Relaxed structures: Ba4SSe3

In Ba4SSe3, every Ba atom was replaced by Ca, Sr or Pb. Each began in the structure of Ba4SSe3, and the atoms and the lattice relaxed within its symmetry.

Ba4SSe3 (Cmmm), relaxed in PBEsol (VASP):
{"group": "Cmmm", "cell": {"a": 9.187, "b": 12.991, "c": 4.593}, "sites": [["Ba", "4g", 0.2444, 0, 0], ["Ba", "4j", 0, 0.2471, 0.5], ["S", "2d", 0, 0, 0.5], ["Se", "2c", 0, 0.5, 0.5], ["Se", "4e", 0.25, 0.25, 0]]}

Ba4SSe3 (Cmmm), relaxed in LDA (GPAW):
{"group": "Cmmm", "cell": {"a": 9.121, "b": 12.897, "c": 4.56}, "sites": [["Ba", "4g", 0.2445, 0, 0], ["Ba", "4j", 0, 0.2472, 0.5], ["S", "2d", 0, 0, 0.5], ["Se", "2c", 0, 0.5, 0.5], ["Se", "4e", 0.25, 0.25, 0]]}

Ba4SSe3 (Cmmm), relaxed in r2SCAN+rVV10 (VASP):
{"group": "Cmmm", "cell": {"a": 9.273, "b": 13.113, "c": 4.636}, "sites": [["Ba", "4g", 0.2446, 0, 0], ["Ba", "4j", 0, 0.2472, 0.5], ["S", "2d", 0, 0, 0.5], ["Se", "2c", 0, 0.5, 0.5], ["Se", "4e", 0.25, 0.25, 0]]}

Ba4SSe3 (Cmmm), relaxed in TM (VASP):
{"group": "Cmmm", "cell": {"a": 9.256, "b": 13.089, "c": 4.628}, "sites": [["Ba", "4g", 0.2445, 0, 0], ["Ba", "4j", 0, 0.2472, 0.5], ["S", "2d", 0, 0, 0.5], ["Se", "2c", 0, 0.5, 0.5], ["Se", "4e", 0.25, 0.25, 0]]}

Ba4SSe3 (Cmmm), relaxed in M06-SX (VASP):
{"group": "Cmmm", "cell": {"a": 9.363, "b": 13.242, "c": 4.682}, "sites": [["Ba", "4g", 0.2448, 0, 0], ["Ba", "4j", 0, 0.2473, 0.5], ["S", "2d", 0, 0, 0.5], ["Se", "2c", 0, 0.5, 0.5], ["Se", "4e", 0.25, 0.25, 0]]}

Ba4SSe3 (Cmmm), relaxed in HSE06 (VASP):
{"group": "Cmmm", "cell": {"a": 9.298, "b": 13.148, "c": 4.648}, "sites": [["Ba", "4g", 0.2447, 0, 0], ["Ba", "4j", 0, 0.2473, 0.5], ["S", "2d", 0, 0, 0.5], ["Se", "2c", 0, 0.5, 0.5], ["Se", "4e", 0.25, 0.25, 0]]}

Ca4SSe3 (Cmmm), relaxed in r2SCAN (VASP):
{"group": "Cmmm", "cell": {"a": 8.323, "b": 11.769, "c": 4.161}, "sites": [["Ca", "4g", 0.2442, 0, 0], ["Ca", "4j", 0, 0.247, 0.5], ["S", "2d", 0, 0, 0.5], ["Se", "2c", 0, 0.5, 0.5], ["Se", "4e", 0.25, 0.25, 0]]}

Ca4SSe3 (Cmmm), relaxed in PBEsol (VASP):
{"group": "Cmmm", "cell": {"a": 8.228, "b": 11.634, "c": 4.115}, "sites": [["Ca", "4g", 0.2439, 0, 0], ["Ca", "4j", 0, 0.2468, 0.5], ["S", "2d", 0, 0, 0.5], ["Se", "2c", 0, 0.5, 0.5], ["Se", "4e", 0.25, 0.25, 0]]}

Ca4SSe3 (Cmmm), relaxed in LDA (GPAW):
{"group": "Cmmm", "cell": {"a": 8.126, "b": 11.49, "c": 4.064}, "sites": [["Ca", "4g", 0.2439, 0, 0], ["Ca", "4j", 0, 0.2468, 0.5], ["S", "2d", 0, 0, 0.5], ["Se", "2c", 0, 0.5, 0.5], ["Se", "4e", 0.25, 0.25, 0]]}

Ca4SSe3 (Cmmm), relaxed in r2SCAN+rVV10 (VASP):
{"group": "Cmmm", "cell": {"a": 8.291, "b": 11.723, "c": 4.146}, "sites": [["Ca", "4g", 0.2442, 0, 0], ["Ca", "4j", 0, 0.2469, 0.5], ["S", "2d", 0, 0, 0.5], ["Se", "2c", 0, 0.5, 0.5], ["Se", "4e", 0.25, 0.25, 0]]}

Ca4SSe3 (Cmmm), relaxed in TM (VASP):
{"group": "Cmmm", "cell": {"a": 8.272, "b": 11.698, "c": 4.139}, "sites": [["Ca", "4g", 0.244, 0, 0], ["Ca", "4j", 0, 0.2469, 0.5], ["S", "2d", 0, 0, 0.5], ["Se", "2c", 0, 0.5, 0.5], ["Se", "4e", 0.25, 0.25, 0]]}

Ca4SSe3 (Cmmm), relaxed in HSE06 (VASP):
{"group": "Cmmm", "cell": {"a": 8.323, "b": 11.768, "c": 4.16}, "sites": [["Ca", "4g", 0.2442, 0, 0], ["Ca", "4j", 0, 0.247, 0.5], ["S", "2d", 0, 0, 0.5], ["Se", "2c", 0, 0.5, 0.5], ["Se", "4e", 0.25, 0.25, 0]]}

Sr4SSe3 (Cmmm), relaxed in PBEsol (VASP):
{"group": "Cmmm", "cell": {"a": 8.697, "b": 12.298, "c": 4.348}, "sites": [["S", "2d", 0, 0, 0.5], ["Se", "2c", 0, 0.5, 0.5], ["Se", "4e", 0.25, 0.25, 0], ["Sr", "4g", 0.2443, 0, 0], ["Sr", "4j", 0, 0.2471, 0.5]]}

Sr4SSe3 (Cmmm), relaxed in LDA (GPAW):
{"group": "Cmmm", "cell": {"a": 8.598, "b": 12.157, "c": 4.299}, "sites": [["S", "2d", 0, 0, 0.5], ["Se", "2c", 0, 0.5, 0.5], ["Se", "4e", 0.25, 0.25, 0], ["Sr", "4g", 0.2444, 0, 0], ["Sr", "4j", 0, 0.2471, 0.5]]}

Sr4SSe3 (Cmmm), relaxed in r2SCAN+rVV10 (VASP):
{"group": "Cmmm", "cell": {"a": 8.763, "b": 12.391, "c": 4.381}, "sites": [["S", "2d", 0, 0, 0.5], ["Se", "2c", 0, 0.5, 0.5], ["Se", "4e", 0.25, 0.25, 0], ["Sr", "4g", 0.2445, 0, 0], ["Sr", "4j", 0, 0.2471, 0.5]]}

Sr4SSe3 (Cmmm), relaxed in TM (VASP):
{"group": "Cmmm", "cell": {"a": 8.746, "b": 12.367, "c": 4.373}, "sites": [["S", "2d", 0, 0, 0.5], ["Se", "2c", 0, 0.5, 0.5], ["Se", "4e", 0.25, 0.25, 0], ["Sr", "4g", 0.2444, 0, 0], ["Sr", "4j", 0, 0.2471, 0.5]]}

Pb4SSe3 (Cmmm), relaxed in PBEsol (VASP):
{"group": "Cmmm", "cell": {"a": 8.55, "b": 12.115, "c": 4.279}, "sites": [["Pb", "4g", 0.2435, 0, 0], ["Pb", "4j", 0, 0.2465, 0.5], ["S", "2d", 0, 0, 0.5], ["Se", "2c", 0, 0.5, 0.5], ["Se", "4e", 0.25, 0.25, 0]]}

Pb4SSe3 (Cmmm), relaxed in LDA (GPAW):
{"group": "Cmmm", "cell": {"a": 8.447, "b": 11.972, "c": 4.228}, "sites": [["Pb", "4g", 0.2434, 0, 0], ["Pb", "4j", 0, 0.2466, 0.5], ["S", "2d", 0, 0, 0.5], ["Se", "2c", 0, 0.5, 0.5], ["Se", "4e", 0.25, 0.25, 0]]}

Pb4SSe3 (Cmmm), relaxed in r2SCAN+rVV10 (VASP):
{"group": "Cmmm", "cell": {"a": 8.616, "b": 12.2, "c": 4.311}, "sites": [["Pb", "4g", 0.2438, 0, 0], ["Pb", "4j", 0, 0.2466, 0.5], ["S", "2d", 0, 0, 0.5], ["Se", "2c", 0, 0.5, 0.5], ["Se", "4e", 0.25, 0.25, 0]]}

Pb4SSe3 (Cmmm), relaxed in TM (VASP):
{"group": "Cmmm", "cell": {"a": 8.599, "b": 12.18, "c": 4.304}, "sites": [["Pb", "4g", 0.2435, 0, 0], ["Pb", "4j", 0, 0.2465, 0.5], ["S", "2d", 0, 0, 0.5], ["Se", "2c", 0, 0.5, 0.5], ["Se", "4e", 0.25, 0.25, 0]]}

Pb4SSe3 (Cmmm), relaxed in M06-SX (VASP):
{"group": "Cmmm", "cell": {"a": 8.703, "b": 12.313, "c": 4.354}, "sites": [["Pb", "4g", 0.2439, 0, 0], ["Pb", "4j", 0, 0.2466, 0.5], ["S", "2d", 0, 0, 0.5], ["Se", "2c", 0, 0.5, 0.5], ["Se", "4e", 0.25, 0.25, 0]]}

Pb4SSe3 (Cmmm), relaxed in HSE06 (VASP):
{"group": "Cmmm", "cell": {"a": 8.652, "b": 12.237, "c": 4.327}, "sites": [["Pb", "4g", 0.244, 0, 0], ["Pb", "4j", 0, 0.2467, 0.5], ["S", "2d", 0, 0, 0.5], ["Se", "2c", 0, 0.5, 0.5], ["Se", "4e", 0.25, 0.25, 0]]}

Sr4SSe3 (Cmmm), held on the lattice of Ba4SSe3, relaxed in r2SCAN (VASP):
{"group": "Cmmm", "cell": {"a": 9.32, "b": 13.179, "c": 4.659}, "sites": [["S", "2d", 0, 0, 0.5], ["Se", "2c", 0, 0.5, 0.5], ["Se", "4e", 0.25, 0.25, 0], ["Sr", "4g", 0.2451, 0, 0], ["Sr", "4j", 0, 0.2474, 0.5]]}

Sr4SSe3 (Cmmm), held on the lattice of Ba4SSe3, relaxed in PBEsol (VASP):
{"group": "Cmmm", "cell": {"a": 9.187, "b": 12.991, "c": 4.593}, "sites": [["S", "2d", 0, 0, 0.5], ["Se", "2c", 0, 0.5, 0.5], ["Se", "4e", 0.25, 0.25, 0], ["Sr", "4g", 0.2449, 0, 0], ["Sr", "4j", 0, 0.2473, 0.5]]}

Sr4SSe3 (Cmmm), held on the lattice of Ba4SSe3, relaxed in LDA (GPAW):
{"group": "Cmmm", "cell": {"a": 9.122, "b": 12.898, "c": 4.56}, "sites": [["S", "2d", 0, 0, 0.5], ["Se", "2c", 0, 0.5, 0.5], ["Se", "4e", 0.25, 0.25, 0], ["Sr", "4g", 0.2449, 0, 0], ["Sr", "4j", 0, 0.2473, 0.5]]}

Sr4SSe3 (Cmmm), held on the lattice of Ba4SSe3, relaxed in r2SCAN+rVV10 (VASP):
{"group": "Cmmm", "cell": {"a": 9.274, "b": 13.114, "c": 4.636}, "sites": [["S", "2d", 0, 0, 0.5], ["Se", "2c", 0, 0.5, 0.5], ["Se", "4e", 0.25, 0.25, 0], ["Sr", "4g", 0.2451, 0, 0], ["Sr", "4j", 0, 0.2474, 0.5]]}

Sr4SSe3 (Cmmm), held on the lattice of Ba4SSe3, relaxed in HSE06 (VASP):
{"group": "Cmmm", "cell": {"a": 9.298, "b": 13.148, "c": 4.648}, "sites": [["S", "2d", 0, 0, 0.5], ["Se", "2c", 0, 0.5, 0.5], ["Se", "4e", 0.25, 0.25, 0], ["Sr", "4g", 0.2451, 0, 0], ["Sr", "4j", 0, 0.2474, 0.5]]}
